Relaxed structures: Ge5Si

In Ge5Si, every Si atom was replaced by C or Sn. Each began in the structure of Ge5Si, and the atoms and the lattice relaxed within its symmetry.

Ge5C (P2/m), relaxed in PBEsol (GPAW):
{"group": "P2/m", "cell": {"a": 6.507, "b": 3.753, "c": 9.267, "beta": 90.08}, "sites": [["C", "2m", 0.337, 0, 0.8028], ["Ge", "2m", 0.0313, 0, 0.866], ["Ge", "2m", 0.3446, 0, 0.5814], ["Ge", "2n", 0.173, 0.5, 0.2203], ["Ge", "2n", 0.1769, 0.5, 0.4783], ["Ge", "2n", 0.473, 0.5, 0.8692]]}

Ge5Sn (P2/m), relaxed in PBEsol (GPAW):
{"group": "P2/m", "cell": {"a": 7.152, "b": 4.123, "c": 10.092, "beta": 90.04}, "sites": [["Ge", "2m", 0.0098, 0, 0.8785], ["Ge", "2m", 0.3306, 0, 0.4719], ["Ge", "2n", 0.1639, 0.5, 0.5487], ["Ge", "2n", 0.1648, 0.5, 0.7964], ["Ge", "2n", 0.4896, 0.5, 0.8781], ["Sn", "2m", 0.331, 0, 0.2128]]}
